Hexagonal SrZrRu6Si4 from first principles

SrZrRu6Si4 was modelled from SrHfRu6Si4 (P6/mmm; itself made from LaRu3Si2 by substitution) by replacing Hf by Zr.

Method
GPAW relaxed the cell in PBEsol, with GPAW's PBE PAW data sets, plane waves to 550 eV, Gaussian smearing of 0.1 eV. A copy was also relaxed with the machine-learned potential SevenNet-0.

Computing times, on virtual CPUs of a shared server
Method | k-points | One run
PBEsol (GPAW) | 7×7×5 | 1.8 min on 4 CPUs
revTPSS (VASP) | 7×7×5 | not given
SevenNet-0 | n/a | under 1 s on 1 CPU
One run is the wall time to compute the 12-atom cell from scratch, at fixed geometry with those k-points, plus any analysis of its bands, orbitals and charges, which differs between methods.

A machine-learned potential finds that this structure, once disturbed, distorts and gains at least 32 meV per atom. The density of states is a broadened average over interpolated bands, and can be 20% or more from the value at the Fermi level itself.

Structure
The crystal is hexagonal (P6/mmm). Its primitive cell in extended XYZ format, in Å:
12
Lattice="5.4829 0 0 -2.7414 4.7483 0 0 0 7.2683" pbc="T T T"
Si 0 3.166 0
Si 2.741 1.583 0
Si 0 3.166 3.634
Si 2.741 1.583 3.634
Sr 0 0 0
Ru -1.371 2.374 1.857
Ru 1.371 2.374 1.857
Ru 2.741 0 1.857
Ru -1.371 2.374 5.411
Ru 1.371 2.374 5.411
Ru 2.741 0 5.411
Zr 0 0 3.634

Properties
Property | PBEsol | SevenNet-0
Formation energy (eV/atom) | −0.447 | −0.524
Volume per atom (Å³) | 15.77 | 16.23
Density of states within 0.4 eV of E_F (states/eV per atom) | 0.85 | n/a

It has no band gap in PBEsol, and the states at the Fermi level are mainly Ru d.

Stability
At 0 K, SevenNet-0 finds it unstable, with imaginary vibration at the zone centre (down to 116i cm⁻¹).